Relaxed structures: WTe2

Biaxial strain was applied to a sheet of WTe2 in its plane. Positive strain is tensile. Only the atoms relaxed in the strained cells.

A sheet of WTe2, +1% biaxial strain in its plane, relaxed in PBEsol (GPAW):
3
Lattice="3.5225 0 0 -1.7612 3.0505 0 0 0 16.6455" pbc="T T F"
Te 1.761 1.017 6.526
W 0 2.034 8.323
Te 1.761 1.017 10.12

A sheet of WTe2, +2% biaxial strain in its plane, relaxed in PBEsol (GPAW):
3
Lattice="3.5573 0 0 -1.7787 3.0808 0 0 0 16.6455" pbc="T T F"
Te 1.779 1.027 6.54
W 0 2.054 8.323
Te 1.779 1.027 10.106

A sheet of WTe2, +3% biaxial strain in its plane, relaxed in PBEsol (GPAW):
3
Lattice="3.5922 0 0 -1.7961 3.111 0 0 0 16.6455" pbc="T T F"
Te 1.796 1.037 6.553
W 0 2.074 8.323
Te 1.796 1.037 10.092
